Relaxed structures: RbMgSbBr6

The amount of Te in RbMgSbBr6 was varied, by putting it in place of one Br atom in cells of 27 and 9 atoms. In each cell the atoms and the lattice relaxed.

RbMgSbBr6 (P312), relaxed in r2SCAN:
{"group": "P312", "cell": {"a": 7.11, "c": 7.641}, "sites": [["Br", "6l", 0.0144, 0.3752, 0.2935], ["Mg", "1d", "1/3", "2/3", 0.5], ["Rb", "1a", 0, 0, 0], ["Sb", "1f", "2/3", "1/3", 0.5]]}

Te substituting for Br in RbMgSbBr6 (P312), 5.56% Te, spin-polarized, relaxed in r2SCAN:
27
Lattice="7.0958 -0.0295 7.6393 -3.744 6.2234 7.7998 -3.6038 -6.0374 7.716" pbc="T T T"
Br -2.391 -0.073 5.16
Br -2.352 -3.816 5.356
Br 4.43 -0.053 5.47
Br -2.181 3.789 5.58
Rb -3.609 5.972 7.617
Rb -0.168 0.129 7.74
Br 2.213 -3.842 9.948
Br 2.462 -0.081 9.908
Br -1.43 2.426 10.041
Br -4.717 -0.137 10.084
Br 2.018 4.042 10.071
Br -1.433 -1.963 10.151
Mg 3.506 -2.031 11.416
Sb 3.43 2.06 11.489
Sb -0.042 -3.958 11.614
Sb -3.789 2.185 11.59
Mg -0.194 4.165 11.682
Mg -3.6 -1.909 11.759
Br 1.438 -2.104 13.145
Br -2.554 4.1 13.114
Br -2.301 -3.648 13.306
Br -2.85 0.132 13.287
Br 0.91 2.496 13.31
Rb -0.162 0.113 15.411
Te 2.155 -3.781 17.524
Br 1.887 3.937 17.564
Br -4.791 0.139 17.843

Te substituting for Br in RbMgSbBr6 (P312), 5.56% Te, spin-polarized, relaxed in PBEsol:
27
Lattice="7.0553 -0.1242 7.5652 -3.7736 6.1063 7.6938 -3.5536 -5.9736 7.6887" pbc="T T T"
Br -2.315 -0.037 5.069
Br -2.317 -3.762 5.314
Br 4.389 -0.127 5.459
Br -2.203 3.749 5.58
Rb -3.67 5.965 7.571
Rb -0.161 0.01 7.691
Br 2.554 -0.154 9.729
Br 2.193 -3.879 9.873
Br -1.488 2.298 9.898
Br -4.726 -0.271 10.006
Br 1.923 3.914 9.972
Br -1.427 -2.021 10.117
Mg 3.525 -2.075 11.296
Sb 3.391 1.984 11.375
Sb -3.818 2.068 11.435
Sb -0.014 -3.98 11.563
Mg -0.239 4.004 11.552
Mg -3.56 -2.007 11.756
Br -2.588 3.972 12.942
Br 1.496 -2.124 13.034
Br -2.854 0.097 13.178
Br 0.861 2.318 13.152
Br -2.238 -3.657 13.305
Rb -0.184 -0.045 15.262
Te 2.049 -3.609 17.306
Br 1.837 3.684 17.321
Br -4.781 0.027 17.693

Te substituting for Br in RbMgSbBr6 (P312), 16.7% Te, spin-polarized, relaxed in r2SCAN:
9
Lattice="7.452 -0.9103 -0.5161 -4.4896 6.5745 0.5769 -0.5635 0.4225 7.8031" pbc="T T T"
Te 4.935 1.983 1.738
Br -1.527 5.892 2.376
Br 1.549 4.044 2.687
Sb 3.039 1.892 3.747
Mg -0.556 4.284 4.33
Br 4.485 -0.144 5.149
Br -3.005 4.482 5.733
Br 0.517 2.703 6.019
Rb 2.558 5.298 7.541

Te substituting for Br in RbMgSbBr6 (P312), 16.7% Te, spin-polarized, relaxed in PBEsol:
9
Lattice="7.3518 -0.9015 -0.5314 -4.439 6.4248 0.6051 -0.5641 0.4342 7.8886" pbc="T T T"
Te 4.861 2.009 1.811
Br -1.527 5.863 2.454
Br 1.456 3.919 2.694
Sb 2.953 1.848 3.819
Mg -0.602 4.141 4.387
Br 4.49 -0.147 5.142
Br -2.964 4.444 5.815
Br 0.581 2.581 6.034
Rb 2.495 5.13 7.656
